Relaxed structures: CaCo4P2

In CaCo4P2, one Ca atom in 4 was replaced by Y or Zr. All runs used one cell of 28 atoms, in which the atoms and the lattice relaxed.

CaCo4P2 (P42/mnm), relaxed in HSE06:
{"group": "P4_2/mnm", "cell": {"a": 7.019, "c": 3.441}, "sites": [["Ca", "2a", 0, 0, 0], ["Co", "8i", 0.0761, 0.3403, 0.5], ["P", "4f", 0.2282, 0.7718, 0.5]]}

CaCo4P2 (P42/mnm), relaxed in HISS:
{"group": "P4_2/mnm", "cell": {"a": 6.993, "c": 3.411}, "sites": [["Ca", "2a", 0, 0, 0], ["Co", "8i", 0.0749, 0.3391, 0.5], ["P", "4f", 0.2281, 0.7719, 0.5]]}

Y substituting for Ca in CaCo4P2 (P42/mnm), 1 in 4, relaxed in r2SCAN:
{"group": "Cmmm", "cell": {"a": 9.935, "b": 9.946, "c": 6.951}, "sites": [["Ca", "2d", 0, 0, 0.5], ["Ca", "4l", 0, 0.5, 0.2509], ["Co", "8p", 0.2097, 0.3692, 0], ["Co", "8q", 0.2095, 0.3687, 0.5], ["Co", "16r", 0.1304, 0.2085, 0.2491], ["P", "4i", 0, 0.2756, 0], ["P", "4j", 0, 0.2734, 0.5], ["P", "8o", 0.2271, 0, 0.2507], ["Y", "2a", 0, 0, 0]]}

Y substituting for Ca in CaCo4P2 (P42/mnm), 1 in 4, relaxed in PBEsol:
{"group": "Cmmm", "cell": {"a": 9.87, "b": 9.879, "c": 6.937}, "sites": [["Ca", "2d", 0, 0, 0.5], ["Ca", "4l", 0, 0.5, 0.2509], ["Co", "8p", 0.2103, 0.3696, 0], ["Co", "8q", 0.21, 0.3692, 0.5], ["Co", "16r", 0.13, 0.2091, 0.2492], ["P", "4i", 0, 0.2758, 0], ["P", "4j", 0, 0.2736, 0.5], ["P", "8o", 0.227, 0, 0.2506], ["Y", "2a", 0, 0, 0]]}

Y substituting for Ca in CaCo4P2 (P42/mnm), 1 in 4, relaxed in HSE06:
{"group": "Cmmm", "cell": {"a": 9.924, "b": 9.932, "c": 6.877}, "sites": [["Ca", "2d", 0, 0, 0.5], ["Ca", "4l", 0, 0.5, 0.251], ["Co", "8p", 0.2083, 0.3687, 0], ["Co", "8q", 0.2081, 0.3681, 0.5], ["Co", "16r", 0.1306, 0.2068, 0.2491], ["P", "4i", 0, 0.2741, 0], ["P", "4j", 0, 0.2717, 0.5], ["P", "8o", 0.2284, 0, 0.2508], ["Y", "2a", 0, 0, 0]]}

Y substituting for Ca in CaCo4P2 (P42/mnm), 1 in 4, relaxed in HISS:
{"group": "Cmmm", "cell": {"a": 9.886, "b": 9.898, "c": 6.82}, "sites": [["Ca", "2d", 0, 0, 0.5], ["Ca", "4l", 0, 0.5, 0.2512], ["Co", "8p", 0.2072, 0.3687, 0], ["Co", "8q", 0.207, 0.368, 0.5], ["Co", "16r", 0.1308, 0.2057, 0.2492], ["P", "4i", 0, 0.2746, 0], ["P", "4j", 0, 0.2717, 0.5], ["P", "8o", 0.2285, 0, 0.2509], ["Y", "2a", 0, 0, 0]]}

Zr substituting for Ca in CaCo4P2 (P42/mnm), 1 in 4, relaxed in r2SCAN:
{"group": "Cmmm", "cell": {"a": 9.867, "b": 9.887, "c": 6.95}, "sites": [["Ca", "2d", 0, 0, 0.5], ["Ca", "4l", 0, 0.5, 0.2492], ["Co", "8p", 0.2107, 0.369, 0], ["Co", "8q", 0.2098, 0.3689, 0.5], ["Co", "16r", 0.1291, 0.2067, 0.2483], ["P", "4i", 0, 0.2713, 0], ["P", "4j", 0, 0.2743, 0.5], ["P", "8o", 0.2249, 0, 0.2486], ["Zr", "2a", 0, 0, 0]]}

Zr substituting for Ca in CaCo4P2 (P42/mnm), 1 in 4, relaxed in PBEsol:
{"group": "Cmmm", "cell": {"a": 9.805, "b": 9.821, "c": 6.942}, "sites": [["Ca", "2d", 0, 0, 0.5], ["Ca", "4l", 0, 0.5, 0.2491], ["Co", "8p", 0.2112, 0.3694, 0], ["Co", "8q", 0.2103, 0.3695, 0.5], ["Co", "16r", 0.1289, 0.2077, 0.2486], ["P", "4i", 0, 0.2715, 0], ["P", "4j", 0, 0.2745, 0.5], ["P", "8o", 0.2247, 0, 0.2487], ["Zr", "2a", 0, 0, 0]]}

Zr substituting for Ca in CaCo4P2 (P42/mnm), 1 in 4, relaxed in HISS (doubtful: this method may have relaxed the cell to another structure than the given one):
{"group": "Cmmm", "cell": {"a": 9.709, "b": 9.844, "c": 6.942}, "sites": [["Ca", "2d", 0, 0, 0.5], ["Ca", "4l", 0, 0.5, 0.2457], ["Co", "8p", 0.2113, 0.3651, 0], ["Co", "8q", 0.209, 0.3683, 0.5], ["Co", "16r", 0.1327, 0.2137, 0.2511], ["P", "4i", 0, 0.2631, 0], ["P", "4j", 0, 0.2761, 0.5], ["P", "8o", 0.2198, 0, 0.2456], ["Zr", "2a", 0, 0, 0]]}
